Relaxed structures: Hf2SnS4Se2

One point defect at a time was put into Hf2SnS4Se2: Hf vacancy (site 1 of 2); Hf vacancy (site 2 of 2); Se interstitial. The perfect cell has 27 atoms. Its lattice was held, and the atoms relaxed.

Hf2SnS4Se2 (Cm), relaxed in r2SCAN+D3(BJ) (VASP):
{"group": "Cm", "cell": {"a": 13.757, "b": 3.672, "c": 8.793, "beta": 105.32}, "sites": [["Hf", "2a", 0.0088, 0, 0.9937], ["Hf", "2a", 0.1572, 0.5, 0.336], ["S", "2a", 0.0301, 0.5, 0.8122], ["S", "2a", 0.1405, 0, 0.5251], ["S", "2a", 0.1887, 0, 0.1513], ["S", "2a", 0.3145, 0.5, 0.8589], ["Se", "2a", 0.3616, 0.5, 0.4657], ["Se", "2a", 0.4652, 0, 0.1892], ["Sn", "2a", 0.3335, 0, 0.6679]]}

Hf2SnS4Se2 (Cm), relaxed in rev-vdW-DF2 (VASP):
{"group": "Cm", "cell": {"a": 13.702, "b": 3.678, "c": 8.754, "beta": 104.68}, "sites": [["Hf", "2a", 0.0112, 0, 0.9926], ["Hf", "2a", 0.1553, 0.5, 0.3361], ["S", "2a", 0.0332, 0.5, 0.8104], ["S", "2a", 0.1372, 0, 0.5261], ["S", "2a", 0.1907, 0, 0.1513], ["S", "2a", 0.315, 0.5, 0.8644], ["Se", "2a", 0.3616, 0.5, 0.4616], ["Se", "2a", 0.463, 0, 0.1891], ["Sn", "2a", 0.3328, 0, 0.6683]]}

A neutral Hf vacancy (site 1 of 2) in Hf2SnS4Se2 (Cm), 27-atom cell, relaxed in r2SCAN+D3(BJ) (VASP):
26
Lattice="2.4009 0 -8.4591 -6.8781 5.5078 -0.0633 6.8781 5.5078 0.0633" pbc="T T T"
Se 1.774 9.654 -7.5
S 4.595 7.281 -7.267
S 4.644 3.678 -7.246
S -1.853 5.544 -7.066
Se 1.556 1.742 -6.836
Se 1.46 5.467 -6.785
Hf -2.867 3.725 -5.803
Hf -2.903 7.279 -5.756
Hf 3.842 5.498 -5.584
Se -0.541 3.575 -4.497
Se 6.258 5.437 -4.428
Se -0.579 7.466 -4.337
S -3.797 5.454 -4.186
S 3.112 7.428 -4.166
S 3.059 3.605 -4.098
Sn -1.567 5.482 -2.853
Sn 5.364 7.285 -2.673
Sn 5.168 3.736 -2.602
S 0.763 1.765 -1.571
S 0.809 5.472 -1.612
S 4.251 5.582 -1.275
S -2.271 3.688 -1.224
S -2.312 7.263 -1.159
S 0.491 9.485 -0.934
Hf 0.101 3.49 -0.067
Hf 0.021 7.101 -0.046

A neutral Hf vacancy (site 1 of 2) in Hf2SnS4Se2 (Cm), 27-atom cell, relaxed in rev-vdW-DF2 (VASP):
26
Lattice="2.3441 0 -8.4347 -6.8503 5.5173 -0.1015 6.8503 5.5173 0.1015" pbc="T T T"
Se 1.685 9.62 -7.466
S 4.607 3.686 -7.212
S 4.574 7.28 -7.235
S -1.9 5.544 -7.074
Se 1.439 1.838 -6.789
Se 1.381 5.491 -6.738
Hf -2.948 3.711 -5.818
Hf -2.981 7.293 -5.765
Hf 3.781 5.514 -5.55
Se -0.554 3.56 -4.567
Se 6.237 5.426 -4.435
Se -0.595 7.484 -4.411
S -3.866 5.457 -4.2
S 3.001 3.614 -4.051
S 3.047 7.432 -4.12
Sn -1.574 5.494 -2.875
Sn -1.452 1.773 -2.719
Sn 5.158 3.729 -2.553
S 0.828 1.789 -1.555
S 0.837 5.492 -1.635
S -2.268 3.694 -1.213
S 4.234 5.597 -1.206
S -2.32 7.255 -1.14
S 0.522 9.487 -0.943
Hf 0.126 3.534 -0.07
Hf 0.045 7.118 -0.039

A neutral Hf vacancy (site 2 of 2) in Hf2SnS4Se2 (Cm), 27-atom cell, relaxed in r2SCAN+D3(BJ) (VASP):
26
Lattice="2.4009 0 -8.4591 -6.8781 5.5078 -0.0633 6.8781 5.5078 0.0633" pbc="T T T"
Hf 2.586 3.739 -8.378
Hf 2.586 7.277 -8.378
S -2.124 5.508 -7.296
S 4.744 3.568 -7.222
S 4.744 7.448 -7.222
Se 1.501 5.508 -6.872
Se 1.567 1.794 -6.796
Se 1.567 9.222 -6.796
Hf -2.935 3.654 -5.777
Hf 3.943 1.854 -5.713
Se 4.234 5.508 -5.085
Se -0.494 3.583 -4.492
Se -0.494 7.432 -4.492
S -3.606 5.508 -4.085
S 3.24 3.755 -3.984
S 3.24 7.261 -3.984
Sn -1.385 5.508 -2.795
Sn -1.517 2.003 -2.645
Sn -1.517 9.013 -2.645
S 0.84 1.856 -1.61
S 0.915 5.508 -1.555
S 0.84 9.16 -1.61
S 4.725 5.508 -1.209
S -2.209 3.745 -1.101
S -2.209 7.271 -1.101
Hf -6.657 5.508 -0.114

A neutral Hf vacancy (site 2 of 2) in Hf2SnS4Se2 (Cm), 27-atom cell, relaxed in rev-vdW-DF2 (VASP):
26
Lattice="2.3441 0 -8.4347 -6.8503 5.5173 -0.1015 6.8503 5.5173 0.1015" pbc="T T T"
Hf 2.57 3.731 -8.385
Hf 2.57 7.304 -8.385
S -2.124 5.517 -7.279
S 4.7 3.617 -7.132
S 4.7 7.418 -7.132
Se 1.439 5.517 -6.862
Se 1.491 1.793 -6.793
Se 1.491 9.242 -6.793
Hf 3.846 1.85 -5.658
Hf 3.846 9.185 -5.658
Se 4.107 5.517 -5.107
Se -0.5 3.604 -4.542
Se -0.5 7.431 -4.542
S -3.665 5.517 -4.073
S 3.121 3.713 -3.94
S 3.121 7.321 -3.94
Sn -1.388 5.517 -2.793
Sn -1.533 1.986 -2.685
Sn -1.533 9.048 -2.685
S 0.895 1.864 -1.614
S 0.972 5.517 -1.556
S 0.895 9.17 -1.614
S -2.187 3.733 -1.075
S 4.711 5.517 -1.132
S -2.187 7.302 -1.075
Hf -6.575 5.517 -0.169

A neutral Se interstitial in Hf2SnS4Se2 (Cm), 27-atom cell, relaxed in r2SCAN+D3(BJ) (VASP):
28
Lattice="2.4009 0 -8.4591 -6.8781 5.5078 -0.0633 6.8781 5.5078 0.0633" pbc="T T T"
Hf 2.319 7.222 -8.381
S -2.301 5.515 -7.202
S 4.519 3.703 -7.117
Se 1.393 1.765 -7.018
S 4.484 7.272 -7.046
Se 1.365 9.241 -6.94
Se 1.289 5.428 -6.832
Hf 3.619 1.786 -5.696
Hf 3.641 9.18 -5.6
Hf 3.542 5.519 -5.546
Se -0.706 3.641 -4.618
Se 6.039 5.575 -4.626
Se -0.797 7.393 -4.636
S -3.812 5.53 -4.087
S 2.799 3.627 -4.008
S 2.935 7.381 -3.962
Sn -1.418 5.526 -2.908
Sn 4.974 3.654 -2.826
Sn 5.319 7.346 -2.805
Se 0.637 9.749 -2.665
S 0.86 1.893 -1.65
S 0.804 5.54 -1.563
S -2.193 3.721 -1.297
S 4.587 5.555 -1.158
S -2.29 7.305 -1.238
S 1.572 8.836 -0.901
Hf 0.196 10.891 -0.257
Hf 0.089 3.606 -0.088

A neutral Se interstitial in Hf2SnS4Se2 (Cm), 27-atom cell, relaxed in rev-vdW-DF2 (VASP):
28
Lattice="2.3441 0 -8.4347 -6.8503 5.5173 -0.1015 6.8503 5.5173 0.1015" pbc="T T T"
Hf 2.293 7.238 -8.358
S -2.31 5.517 -7.215
S 4.503 3.701 -7.081
Se 1.318 1.784 -7.001
S 4.463 7.288 -7.028
Se 1.293 9.257 -6.913
Se 1.229 5.437 -6.806
Hf 3.554 1.773 -5.671
Hf 3.582 9.193 -5.578
Hf 3.496 5.527 -5.523
Se -0.71 3.635 -4.658
Se -0.819 7.43 -4.667
Se 6.014 5.592 -4.622
S -3.851 5.532 -4.093
S 2.706 3.634 -3.991
S 2.863 7.388 -3.939
Sn -1.39 5.537 -2.919
Sn 5.27 7.354 -2.768
Sn 4.862 3.64 -2.736
Se 0.571 9.778 -2.711
S 0.905 1.888 -1.647
S 0.856 5.555 -1.561
S -2.175 3.739 -1.27
S -2.311 7.275 -1.185
S 4.532 5.583 -1.063
S 1.582 8.877 -0.926
Hf 0.198 10.918 -0.259
Hf 0.135 3.612 -0.091
